Relaxed structures: CrPSe4

Biaxial strain was applied to a sheet of CrPSe4 in its plane. Positive strain is tensile. Only the atoms relaxed in the strained cells.

A sheet of CrPSe4, +1.5% biaxial strain in its plane, spin-polarized, relaxed in PBEsol (VASP):
12
Lattice="6.948 0.0104 0 -2.8221 6.3491 0 0 0 16.8334" pbc="T T F"
Se 3.495 2.379 6.548
Se -1.443 5.467 6.548
Se 0.135 2.242 7.15
P 5.175 3.49 7.433
Se 1.968 5.571 7.401
Cr 0.02 0.03 8.417
Cr 2.108 3.249 8.417
Se 4.286 4.067 9.433
P 1.078 6.148 9.4
Se 1.993 1.037 9.683
Se 5.58 0.911 10.286
Se 0.748 4.161 10.286

A sheet of CrPSe4, +3% biaxial strain in its plane, spin-polarized, relaxed in PBEsol (VASP):
12
Lattice="7.0507 0.0106 0 -2.8638 6.4429 0 0 0 16.8334" pbc="T T F"
Se 3.576 2.42 6.58
Se -1.458 5.518 6.58
Se 0.123 2.284 7.19
Se 2.022 5.637 7.39
P 5.254 3.54 7.466
Cr 0.016 0.024 8.417
Cr 2.143 3.303 8.417
Se 4.323 4.144 9.443
P 1.092 6.241 9.368
Se 2.036 1.043 9.643
Se 5.633 0.918 10.253
Se 0.753 4.252 10.253

A sheet of CrPSe4, +6% biaxial strain in its plane, spin-polarized, relaxed in PBEsol (VASP):
12
Lattice="7.256 0.0109 0 -2.9472 6.6305 0 0 0 16.8334" pbc="T T F"
Se 3.734 2.511 6.637
Se -1.497 5.622 6.637
Se 0.095 2.371 7.282
Se 2.13 5.769 7.373
P 5.406 3.644 7.525
Cr 0.005 0.007 8.417
Cr 2.217 3.417 8.417
P 1.125 6.422 9.308
Se 4.401 4.296 9.46
Se 2.126 1.053 9.551
Se 5.744 0.924 10.196
Se 0.771 4.433 10.196
